Relaxed structures: Pb3HgTe4

The Hg and Pb atoms of Pb3HgTe4 were arranged in different patterns on the sites that they share. All patterns used one cell of 16 atoms with 8 of these sites, and the atoms and the lattice relaxed.

Pb3HgTe4 (P-1), C2/m order, relaxed in PBEsol (VASP):
{"group": "P-1", "cell": {"a": 4.494, "b": 7.681, "c": 7.805, "alpha": 81.09, "beta": 89.79, "gamma": 73.2}, "sites": [["Hg", "1a", 0, 0, 0], ["Pb", "1f", 0.5, 0, 0.5], ["Pb", "2i", 0.245, 0.5102, 0.7495], ["Te", "2i", 0.1257, 0.7481, 0.3675], ["Te", "2i", 0.3839, 0.23, 0.1149]]}

Pb3HgTe4 (P-1), C2/m order, relaxed in r2SCAN (VASP) (doubtful: this method may have relaxed the cell to another structure than the given one):
{"group": "P-1", "cell": {"a": 4.658, "b": 7.808, "c": 8.047, "alpha": 94.91, "beta": 95.49, "gamma": 105.21}, "sites": [["Hg", "1a", 0, 0, 0], ["Pb", "1f", 0.5, 0, 0.5], ["Pb", "2i", 0.2487, 0.4899, 0.7457], ["Te", "2i", 0.1104, 0.2638, 0.3911], ["Te", "2i", 0.3036, 0.7742, 0.1224]]}

Pb3HgTe4 (P1), P1 order with 46% unlike pairs, relaxed in r2SCAN (VASP):
16
Lattice="7.6867 -2.2202 0.0265 -1.3187 4.6041 7.7259 -1.4494 -4.7039 7.7626" pbc="T T T"
Te 1.841 -0.269 2.654
Hg 6.798 -0.044 3.898
Te 4.884 -2.29 5.029
Pb 2.77 -0.015 5.761
Te 0.548 2.356 6.238
Te 0.698 -2.164 6.804
Pb 6.343 2.367 7.727
Pb -1.348 -0.042 7.766
Te 4.076 0.394 8.76
Te 4.485 -4.506 9.037
Pb 2.106 -2.418 9.716
Hg 2.035 1.997 9.912
Te 0.107 -0.001 10.754
Pb 5.581 0.01 11.659
Te 3.524 -2.164 12.611
Pb 1.399 -0.078 13.511

Pb3HgTe4 (C2/c), P1 order with 42% unlike pairs, relaxed in r2SCAN (VASP):
{"group": "C2/c", "cell": {"a": 15.36, "b": 9.56, "c": 7.85, "beta": 106.82}, "sites": [["Hg", "4e", 0, 0.4363, 0.75], ["Pb", "4e", 0, 0.1062, 0.25], ["Pb", "8f", 0.2478, 0.3925, 0.2556], ["Te", "8f", 0.1129, 0.3639, 0.5349], ["Te", "8f", 0.1313, 0.1151, 0.9983]]}
